Relaxed structures: TiHfCN

In TiHfCN, every Hf atom was replaced by Nb, Ta or W. Each began in the structure of TiHfCN, and the atoms and the lattice relaxed within its symmetry.

TiWCN (P4/mmm), unstable to distortion according to a learned potential, relaxed in PBEsol (our DFT code):
{"group": "P4/mmm", "cell": {"a": 3.033, "c": 4.264}, "sites": [["C", "1b", 0, 0, 0.5], ["N", "1c", 0.5, 0.5, 0], ["Ti", "1d", 0.5, 0.5, 0.5], ["W", "1a", 0, 0, 0]]}

TiWCN (P4/mmm), unstable to distortion according to a learned potential, relaxed in PBE (Quantum ESPRESSO):
{"group": "P4/mmm", "cell": {"a": 3.065, "c": 4.294}, "sites": [["C", "1b", 0, 0, 0.5], ["N", "1c", 0.5, 0.5, 0], ["Ti", "1d", 0.5, 0.5, 0.5], ["W", "1a", 0, 0, 0]]}

TiWCN (P4/mmm), unstable to distortion according to a learned potential, relaxed in r2SCAN (our DFT code):
{"group": "P4/mmm", "cell": {"a": 3.056, "c": 4.278}, "sites": [["C", "1b", 0, 0, 0.5], ["N", "1c", 0.5, 0.5, 0], ["Ti", "1d", 0.5, 0.5, 0.5], ["W", "1a", 0, 0, 0]]}

TiTaCN (P4/mmm), held on the lattice of TiHfCN, relaxed in PBEsol (our DFT code):
{"group": "P4/mmm", "cell": {"a": 3.111, "c": 4.453}, "sites": [["C", "1b", 0, 0, 0.5], ["N", "1c", 0.5, 0.5, 0], ["Ta", "1a", 0, 0, 0], ["Ti", "1d", 0.5, 0.5, 0.5]]}

TiTaCN (P4/mmm), held on the lattice of TiHfCN, relaxed in r2SCAN (our DFT code):
{"group": "P4/mmm", "cell": {"a": 3.129, "c": 4.488}, "sites": [["C", "1b", 0, 0, 0.5], ["N", "1c", 0.5, 0.5, 0], ["Ta", "1a", 0, 0, 0], ["Ti", "1d", 0.5, 0.5, 0.5]]}
